Relaxed structures: Fe4Co2PtNi9

The amount of Ga in Fe4Co2PtNi9 was varied, by putting it in place of one Ni atom (site 2 of 5) in cells of 32 and 16 atoms. In each cell the atoms and the lattice relaxed.

Fe4Co2PtNi9 (Pmmm), spin-polarized, relaxed in PBEsol:
{"group": "Pmmm", "cell": {"a": 3.537, "b": 3.543, "c": 13.971}, "sites": [["Co", "1d", 0.5, 0, 0.5], ["Co", "1e", 0, 0.5, 0], ["Fe", "2q", 0, 0, 0.1209], ["Fe", "2q", 0, 0, 0.3672], ["Ni", "1b", 0.5, 0, 0], ["Ni", "2r", 0, 0.5, 0.2447], ["Ni", "2s", 0.5, 0, 0.2444], ["Ni", "2t", 0.5, 0.5, 0.122], ["Ni", "2t", 0.5, 0.5, 0.3679], ["Pt", "1g", 0, 0.5, 0.5]]}

Fe4Co2PtNi9 (Pmmm), spin-polarized, relaxed in r2SCAN+rVV10:
{"group": "Pmmm", "cell": {"a": 3.551, "b": 3.571, "c": 14.043}, "sites": [["Co", "1d", 0.5, 0, 0.5], ["Co", "1e", 0, 0.5, 0], ["Fe", "2q", 0, 0, 0.1207], ["Fe", "2q", 0, 0, 0.3667], ["Ni", "1b", 0.5, 0, 0], ["Ni", "2r", 0, 0.5, 0.2444], ["Ni", "2s", 0.5, 0, 0.2438], ["Ni", "2t", 0.5, 0.5, 0.1224], ["Ni", "2t", 0.5, 0.5, 0.3664], ["Pt", "1g", 0, 0.5, 0.5]]}

Fe4Co2PtNi9 (Pmmm), spin-polarized, relaxed in HSEsol:
{"group": "Pmmm", "cell": {"a": 3.555, "b": 3.564, "c": 14.131}, "sites": [["Co", "1d", 0.5, 0, 0.5], ["Co", "1e", 0, 0.5, 0], ["Fe", "2q", 0, 0, 0.1213], ["Fe", "2q", 0, 0, 0.3665], ["Ni", "1b", 0.5, 0, 0], ["Ni", "2r", 0, 0.5, 0.2442], ["Ni", "2s", 0.5, 0, 0.2448], ["Ni", "2t", 0.5, 0.5, 0.1242], ["Ni", "2t", 0.5, 0.5, 0.3658], ["Pt", "1g", 0, 0.5, 0.5]]}

Fe4Co2PtNi9 (Pmmm), spin-polarized, relaxed in HSE06:
{"group": "Pmmm", "cell": {"a": 3.595, "b": 3.603, "c": 14.352}, "sites": [["Co", "1d", 0.5, 0, 0.5], ["Co", "1e", 0, 0.5, 0], ["Fe", "2q", 0, 0, 0.1217], ["Fe", "2q", 0, 0, 0.3666], ["Ni", "1b", 0.5, 0, 0], ["Ni", "2r", 0, 0.5, 0.2441], ["Ni", "2s", 0.5, 0, 0.2453], ["Ni", "2t", 0.5, 0.5, 0.1247], ["Ni", "2t", 0.5, 0.5, 0.3659], ["Pt", "1g", 0, 0.5, 0.5]]}

Ga substituting for Ni (site 2 of 5) in Fe4Co2PtNi9 (Pmmm), 5.56% Ga, spin-polarized, relaxed in r2SCAN:
32
Lattice="-3.6115 3.591 0 3.6115 3.591 0 0 -3.591 -13.984" pbc="T T T"
Ni 0.005 -1.796 -13.967
Co -1.806 0.028 -13.969
Co 1.806 -0.028 -13.969
Ni -0.005 1.796 -13.967
Fe 0 0 -12.288
Ni -1.806 1.796 -12.265
Ni 1.806 1.796 -12.275
Fe 0 3.591 -12.288
Ni 0.001 -1.796 -10.572
Ni -1.806 -0.002 -10.567
Ni 1.806 0.002 -10.567
Ni -0.001 1.796 -10.572
Fe 0 0 -8.855
Ni -1.806 1.796 -8.859
Ni 1.806 1.796 -8.861
Fe 0 3.591 -8.855
Co 0.001 -1.796 -6.995
Pt -1.806 0 -6.995
Pt 1.806 0 -6.995
Co -0.001 1.796 -6.995
Fe 0 0 -5.143
Ni -1.806 1.796 -5.125
Ni 1.806 1.796 -5.134
Fe 0 3.591 -5.143
Ni 0.026 1.796 -3.429
Ni -1.806 3.606 -3.426
Ni 1.806 3.576 -3.426
Ni -0.026 5.387 -3.429
Fe 0 0 -1.679
Ga -1.806 1.796 -1.718
Ni 1.806 1.796 -1.699
Fe 0 3.591 -1.679

Ga substituting for Ni (site 2 of 5) in Fe4Co2PtNi9 (Pmmm), 5.56% Ga, spin-polarized, relaxed in PBEsol:
32
Lattice="-3.5684 3.5607 0 3.5684 3.5607 0 0 -3.5607 -13.8995" pbc="T T T"
Ni 0.011 -1.78 -13.877
Co -1.784 0.017 -13.886
Co 1.784 -0.017 -13.886
Ni -0.011 1.78 -13.877
Fe 0 0 -12.205
Ni -1.784 1.78 -12.192
Ni 1.784 1.78 -12.202
Fe 0 3.561 -12.205
Ni -0.001 -1.78 -10.499
Ni -1.784 0.001 -10.496
Ni 1.784 -0.001 -10.496
Ni 0.001 1.78 -10.499
Fe 0 0 -8.797
Ni -1.784 1.78 -8.79
Ni 1.784 1.78 -8.788
Fe 0 3.561 -8.797
Co 0 -1.78 -6.952
Pt -1.784 0.001 -6.955
Pt 1.784 -0.001 -6.955
Co 0 1.78 -6.952
Fe 0 0 -5.122
Ni -1.784 1.78 -5.12
Ni 1.784 1.78 -5.128
Fe 0 3.561 -5.122
Ni 0.026 1.78 -3.412
Ni 1.784 3.542 -3.418
Ni -1.784 3.58 -3.418
Ni -0.026 5.341 -3.412
Fe 0 0 -1.667
Ga -1.784 1.78 -1.711
Ni 1.784 1.78 -1.688
Fe 0 3.561 -1.667

Ga substituting for Ni (site 2 of 5) in Fe4Co2PtNi9 (Pmmm), 5.56% Ga, spin-polarized, relaxed in r2SCAN+rVV10:
32
Lattice="-3.5984 3.5777 0 3.5984 3.5777 0 0 -3.5777 -13.939" pbc="T T T"
Ni 0.005 -1.789 -13.922
Co -1.799 0.028 -13.924
Co 1.799 -0.028 -13.924
Ni -0.005 1.789 -13.922
Fe 0 0 -12.247
Ni -1.799 1.789 -12.226
Ni 1.799 1.789 -12.235
Fe 0 3.578 -12.247
Ni 0.001 -1.789 -10.537
Ni -1.799 -0.001 -10.532
Ni 1.799 0.001 -10.532
Ni -0.001 1.789 -10.537
Fe 0 0 -8.827
Ni -1.799 1.789 -8.83
Ni 1.799 1.789 -8.832
Fe 0 3.578 -8.827
Co 0 -1.789 -6.972
Pt -1.799 0 -6.973
Pt 1.799 0 -6.973
Co 0 1.789 -6.972
Fe 0 0 -5.127
Ni -1.799 1.789 -5.11
Ni 1.799 1.789 -5.119
Fe 0 3.578 -5.127
Ni 0.026 1.789 -3.419
Ni -1.799 3.592 -3.416
Ni 1.799 3.563 -3.416
Ni -0.026 5.367 -3.419
Fe 0 0 -1.675
Ga -1.799 1.789 -1.713
Ni 1.799 1.789 -1.694
Fe 0 3.578 -1.675

Ga substituting for Ni (site 2 of 5) in Fe4Co2PtNi9 (Pmmm), 11.1% Ga, spin-polarized, relaxed in r2SCAN:
16
Lattice="0 -3.6233 0 -3.6421 0 0 0 0 -13.8688" pbc="T T T"
Ni 0 -1.812 -13.837
Co -1.821 0 -13.836
Ni -1.821 -1.812 -12.171
Fe 0 0 -12.174
Ni 0 -1.812 -10.484
Ni -1.821 0 -10.48
Ni -1.821 -1.812 -8.787
Fe 0 0 -8.785
Co 0 -1.812 -6.939
Pt -1.821 0 -6.942
Ni -1.821 -1.812 -5.099
Fe 0 0 -5.119
Ni 0 -1.812 -3.405
Ni -1.821 0 -3.405
Ga -1.821 -1.812 -1.701
Fe 0 0 -1.654

Ga substituting for Ni (site 2 of 5) in Fe4Co2PtNi9 (Pmmm), 11.1% Ga, spin-polarized, relaxed in PBEsol:
16
Lattice="0 -3.5747 0 -3.5843 0 0 0 0 -13.8782" pbc="T T T"
Ni 0 -1.787 -13.827
Co -1.792 0 -13.841
Ni -1.792 -1.787 -12.166
Fe 0 0 -12.169
Ni 0 -1.787 -10.476
Ni -1.792 0 -10.475
Ni -1.792 -1.787 -8.775
Fe 0 0 -8.784
Pt -1.792 0 -6.951
Co 0 -1.787 -6.945
Ni -1.792 -1.787 -5.133
Fe 0 0 -5.135
Ni 0 -1.787 -3.429
Ni -1.792 0 -3.436
Ga -1.792 -1.787 -1.705
Fe 0 0 -1.659

Ga substituting for Ni (site 2 of 5) in Fe4Co2PtNi9 (Pmmm), 11.1% Ga, spin-polarized, relaxed in r2SCAN+rVV10:
16
Lattice="0 -3.6095 0 -3.6284 0 0 0 0 -13.8266" pbc="T T T"
Ni 0 -1.805 -13.794
Co -1.814 0 -13.794
Ni -1.814 -1.805 -12.133
Fe 0 0 -12.136
Ni 0 -1.805 -10.451
Ni -1.814 0 -10.447
Ni -1.814 -1.805 -8.76
Fe 0 0 -8.759
Co 0 -1.805 -6.918
Pt -1.814 0 -6.921
Ni -1.814 -1.805 -5.085
Fe 0 0 -5.103
Ni 0 -1.805 -3.396
Ni -1.814 0 -3.396
Ga -1.814 -1.805 -1.696
Fe 0 0 -1.65

Ga substituting for Ni (site 2 of 5) in Fe4Co2PtNi9 (Pmmm), 11.1% Ga, spin-polarized, relaxed in HSEsol:
16
Lattice="0 -3.6575 0 -3.656 0 0 0 0 -13.6677" pbc="T T T"
Co -1.828 0 -13.635
Ni -1.828 -1.829 -11.997
Fe 0 0 -11.989
Ni -1.828 0 -10.352
Ni 0 -1.829 -10.321
Ni -1.828 -1.829 -8.676
Fe 0 0 -8.653
Co 0 -1.829 -6.842
Pt -1.828 0 -6.83
Ni -1.828 -1.829 -4.996
Fe 0 0 -5.029
Ni 0 -1.829 -3.348
Ni -1.828 0 -3.304
Ga -1.828 -1.829 -1.707
Fe 0 0 -1.643
Ni 0 -1.829 -0.018

Ga substituting for Ni (site 2 of 5) in Fe4Co2PtNi9 (Pmmm), 11.1% Ga, spin-polarized, relaxed in HSE06:
16
Lattice="0 -3.719 0 -3.7003 0 0 0 0 -13.8023" pbc="T T T"
Co -1.85 0 -13.763
Ni -1.85 -1.859 -12.111
Fe 0 0 -12.099
Ni -1.85 0 -10.46
Ni 0 -1.859 -10.416
Ni -1.85 -1.859 -8.762
Fe 0 0 -8.74
Co 0 -1.859 -6.912
Pt -1.85 0 -6.897
Fe 0 0 -5.075
Ni -1.85 -1.859 -5.044
Ni 0 -1.859 -3.382
Ni -1.85 0 -3.329
Ga -1.85 -1.859 -1.731
Fe 0 0 -1.666
Ni 0 -1.859 -0.032
